Relaxed structures: TaWS4

In TaWS4, one S atom in 24 (site 4 of 4) was replaced by N or Br. All runs used one cell of 36 atoms, in which the atoms and the lattice relaxed.

TaWS4 (P-3m1), relaxed in rev-vdW-DF2 (VASP):
{"group": "P-3m1", "cell": {"a": 3.245, "c": 24.567}, "sites": [["S", "2d", "1/3", "2/3", 0.3123], ["S", "2d", "1/3", "2/3", 0.4385], ["S", "2d", "1/3", "2/3", 0.8095], ["S", "2d", "1/3", "2/3", 0.9391], ["Ta", "2d", "1/3", "2/3", 0.1256], ["W", "2d", "1/3", "2/3", 0.6245]]}

N substituting for S (site 4 of 4) in TaWS4 (P-3m1), 1 in 24, relaxed in r2SCAN+D3(BJ) (VASP):
{"group": "P31m", "cell": {"a": 5.602, "c": 24.638}, "sites": [["N", "1a", 0, 0, 0.834], ["S", "1a", 0, 0, 0.313], ["S", "1a", 0, 0, 0.4378], ["S", "1a", 0, 0, 0.9426], ["S", "2b", "1/3", "2/3", 0.313], ["S", "2b", "1/3", "2/3", 0.4378], ["S", "2b", "1/3", "2/3", 0.8076], ["S", "2b", "1/3", "2/3", 0.9349], ["S", "3c", 0, 0.3328, 0.6866], ["S", "3c", 0, 0.3332, 0.1895], ["S", "3c", 0, 0.3334, 0.0613], ["S", "3c", 0, 0.3335, 0.5618], ["Ta", "1a", 0, 0, 0.1252], ["Ta", "2b", "1/3", "2/3", 0.1253], ["Ta", "3c", 0, 0.3219, 0.8713], ["W", "1a", 0, 0, 0.6241], ["W", "2b", "1/3", "2/3", 0.6242], ["W", "3c", 0, 0.3333, 0.3754]]}

N substituting for S (site 4 of 4) in TaWS4 (P-3m1), 1 in 24, relaxed in rev-vdW-DF2 (VASP):
{"group": "P31m", "cell": {"a": 5.602, "c": 24.627}, "sites": [["N", "1a", 0, 0, 0.1661], ["S", "1a", 0, 0, 0.0567], ["S", "1a", 0, 0, 0.5616], ["S", "1a", 0, 0, 0.6878], ["S", "2b", "1/3", "2/3", 0.0641], ["S", "2b", "1/3", "2/3", 0.1929], ["S", "2b", "1/3", "2/3", 0.5616], ["S", "2b", "1/3", "2/3", 0.6878], ["S", "3c", 0, 0.6665, 0.4389], ["S", "3c", 0, 0.6667, 0.9396], ["S", "3c", 0, 0.6668, 0.8099], ["S", "3c", 0, 0.6672, 0.3127], ["Ta", "1a", 0, 0, 0.875], ["Ta", "2b", "1/3", "2/3", 0.8749], ["Ta", "3c", 0, 0.6774, 0.1285], ["W", "1a", 0, 0, 0.3759], ["W", "2b", "1/3", "2/3", 0.3758], ["W", "3c", 0, 0.6667, 0.6247]]}

Br substituting for S (site 4 of 4) in TaWS4 (P-3m1), 1 in 24, relaxed in r2SCAN+D3(BJ) (VASP):
{"group": "P31m", "cell": {"a": 5.625, "c": 24.749}, "sites": [["Br", "1a", 0, 0, 0.1958], ["S", "1a", 0, 0, 0.0614], ["S", "1a", 0, 0, 0.5634], ["S", "1a", 0, 0, 0.6873], ["S", "2b", "1/3", "2/3", 0.0581], ["S", "2b", "1/3", "2/3", 0.1859], ["S", "2b", "1/3", "2/3", 0.5634], ["S", "2b", "1/3", "2/3", 0.6873], ["S", "3c", 0, 0.6658, 0.3157], ["S", "3c", 0, 0.6666, 0.81], ["S", "3c", 0, 0.6668, 0.9372], ["S", "3c", 0, 0.6669, 0.4397], ["Ta", "1a", 0, 0, 0.8736], ["Ta", "2b", "1/3", "2/3", 0.8737], ["Ta", "3c", 0, 0.6596, 0.1217], ["W", "1a", 0, 0, 0.3776], ["W", "2b", "1/3", "2/3", 0.3777], ["W", "3c", 0, 0.6667, 0.6253]]}

Br substituting for S (site 4 of 4) in TaWS4 (P-3m1), 1 in 24, relaxed in rev-vdW-DF2 (VASP):
{"group": "P31m", "cell": {"a": 5.624, "c": 24.733}, "sites": [["Br", "1a", 0, 0, 0.1961], ["S", "1a", 0, 0, 0.06], ["S", "1a", 0, 0, 0.5628], ["S", "1a", 0, 0, 0.6882], ["S", "2b", "1/3", "2/3", 0.0572], ["S", "2b", "1/3", "2/3", 0.1865], ["S", "2b", "1/3", "2/3", 0.5628], ["S", "2b", "1/3", "2/3", 0.6882], ["S", "3c", 0, 0.6657, 0.315], ["S", "3c", 0, 0.6666, 0.8094], ["S", "3c", 0, 0.6668, 0.938], ["S", "3c", 0, 0.6669, 0.4404], ["Ta", "1a", 0, 0, 0.8737], ["Ta", "2b", "1/3", "2/3", 0.8737], ["Ta", "3c", 0, 0.6602, 0.1215], ["W", "1a", 0, 0, 0.3776], ["W", "2b", "1/3", "2/3", 0.3778], ["W", "3c", 0, 0.6667, 0.6255]]}
